Relaxed structures: Co3Ni5Cu2

The amount of Al in Co3Ni5Cu2 was varied, by putting it in place of one Ni atom (site 5 of 5) in cells of 30 and 10 atoms. In each cell the atoms and the lattice relaxed.

Co3Ni5Cu2 (P3m1), spin-polarized, relaxed in r2SCAN:
{"group": "P3m1", "cell": {"a": 2.469, "c": 20.418}, "sites": [["Co", "1a", 0, 0, 0.349], ["Co", "1c", "2/3", "1/3", 0.0527], ["Co", "1c", "2/3", "1/3", 0.6455], ["Cu", "1a", 0, 0, 0.7493], ["Cu", "1c", "2/3", "1/3", 0.8527], ["Ni", "1a", 0, 0, 0.151], ["Ni", "1a", 0, 0, 0.5469], ["Ni", "1a", 0, 0, 0.9549], ["Ni", "1c", "2/3", "1/3", 0.2506], ["Ni", "1c", "2/3", "1/3", 0.4475]]}

Al substituting for Ni (site 5 of 5) in Co3Ni5Cu2 (P3m1), 6.67% Al, spin-polarized, relaxed in r2SCAN:
{"group": "P31m", "cell": {"a": 4.289, "c": 20.48}, "sites": [["Al", "1a", 0, 0, 0.9523], ["Co", "1a", 0, 0, 0.3495], ["Co", "2b", "1/3", "2/3", 0.3495], ["Co", "3c", 0, 0.6642, 0.0546], ["Co", "3c", 0, 0.6671, 0.6449], ["Cu", "1a", 0, 0, 0.7481], ["Cu", "2b", "1/3", "2/3", 0.748], ["Cu", "3c", 0, 0.663, 0.8509], ["Ni", "1a", 0, 0, 0.1524], ["Ni", "1a", 0, 0, 0.5466], ["Ni", "2b", "1/3", "2/3", 0.1527], ["Ni", "2b", "1/3", "2/3", 0.5465], ["Ni", "2b", "1/3", "2/3", 0.9544], ["Ni", "3c", 0, 0.6668, 0.4477], ["Ni", "3c", 0, 0.6669, 0.2516]]}

Al substituting for Ni (site 5 of 5) in Co3Ni5Cu2 (P3m1), 6.67% Al, spin-polarized, relaxed in PBEsol:
{"group": "P31m", "cell": {"a": 4.272, "c": 20.239}, "sites": [["Al", "1a", 0, 0, 0.9539], ["Co", "1a", 0, 0, 0.3498], ["Co", "2b", "1/3", "2/3", 0.3497], ["Co", "3c", 0, 0.6633, 0.0552], ["Co", "3c", 0, 0.6665, 0.644], ["Cu", "1a", 0, 0, 0.747], ["Cu", "2b", "1/3", "2/3", 0.7468], ["Cu", "3c", 0, 0.663, 0.8506], ["Ni", "1a", 0, 0, 0.1518], ["Ni", "1a", 0, 0, 0.5472], ["Ni", "2b", "1/3", "2/3", 0.1526], ["Ni", "2b", "1/3", "2/3", 0.5471], ["Ni", "2b", "1/3", "2/3", 0.9549], ["Ni", "3c", 0, 0.6666, 0.4473], ["Ni", "3c", 0, 0.667, 0.2522]]}

Al substituting for Ni (site 5 of 5) in Co3Ni5Cu2 (P3m1), 20% Al, spin-polarized, relaxed in r2SCAN:
10
Lattice="2.5197 0 0 -1.2598 2.1821 0 0 0 20.2734" pbc="T T T"
Co 1.26 0.727 1.113
Ni 0 0 3.089
Ni 1.26 0.727 5.099
Co 0 0 7.079
Ni 1.26 0.727 9.07
Ni 0 0 11.078
Co 1.26 0.727 13.069
Cu 0 0 15.16
Cu 1.26 0.727 17.249
Al 0 0 19.361

Al substituting for Ni (site 5 of 5) in Co3Ni5Cu2 (P3m1), 20% Al, spin-polarized, relaxed in PBEsol:
10
Lattice="2.5129 0 0 -1.2565 2.1762 0 0 0 20.0025" pbc="T T T"
Co 1.256 0.725 1.107
Ni 0 0 3.048
Ni 1.256 0.725 5.046
Co 0 0 6.991
Ni 1.256 0.725 8.941
Ni 0 0 10.94
Co 1.256 0.725 12.872
Cu 0 0 14.929
Cu 1.256 0.725 17.014
Al 0 0 19.124
